Computed properties of GdSeF (P4/nmm)

This crystal was derived from GdSF (P4/nmm) by replacing S by Se.

We optimised the atoms and lattice with plane-wave PBEsol in our DFT code, keeping the symmetry. For comparison we relaxed it with the hybrid HSE06 (our DFT code).

Computing times, on virtual CPUs of a shared AMD EPYC server
Method | k-points | One run
PBEsol (our DFT code) | 7×7×4 | 32 s on 1 CPU
r2SCAN (our DFT code) | 7×7×4 | 38 s on 1 CPU
r2SCAN+SOC (VASP) | 7×7×4 | not given
B3LYP (VASP) | 4×4×2 | not given
HSE06 (our DFT code) | 4×4×3 | 72 s on 2 CPUs
One run is the wall time to compute the 6-atom cell from scratch, at fixed geometry with those k-points, plus any analysis of its bands, orbitals and charges, which differs between methods. Semilocal runs correct the energies, forces and stresses of HSE06 (our DFT code) for a coarse k-mesh, and a single run's time leaves them out.

PBEsol: Without U the 4f levels lie too near the Fermi level. HSE06: An open 4f shell can settle in one of several states, which need not be the lowest. The HSE06 k-mesh is coarse, which can put its gap about 0.05 eV off. Bulk GdSeF was computed with parallel spins. At its relaxed geometry under PBEsol, the lower of two antiparallel starts ends within 15 meV per magnetic atom, so the true order is left open.

The crystal is tetragonal (P4/nmm). Its primitive cell in POSCAR format:
GdSeF
1.0
3.8853 0 0
0 3.8853 0
0 0 7.0544
F Se Gd
2 2 2
Direct
0 0 0
0.5 0.5 0
0.5 0 0.6418
0 0.5 0.3582
0.5 0 0.2166
0 0.5 0.7834

Property | Method and value
Band gap (eV) | PBEsol gives 0.60, HSE06 gives 1.50
Formation energy (eV/atom) | PBEsol gives −2.908, HSE06 gives −3.046
Spin moment per atom (μB) | PBEsol gives 2.33, HSE06 gives 2.33
Volume per atom (Å³) | PBEsol gives 17.75, HSE06 gives 18.35

In PBEsol the valence edge is mainly Se p; the conduction edge is mainly Gd f. The hybrid B3LYP in the program VASP disagrees on the band gap, giving 1.98 eV.

The measured lattice constant a is 3.93 Å (quoted by Unnamed author, Univ. Stuttgart dissertation, ch. 3.5, n.d.), while PBEsol gives 3.885 Å. The measured lattice constant c is 7.08 Å (quoted by Unnamed author, Univ. Stuttgart dissertation, ch. 3.5, n.d.), while PBEsol gives 7.054 Å.

At 0 K, PBEsol finds no imaginary vibration at the zone centre.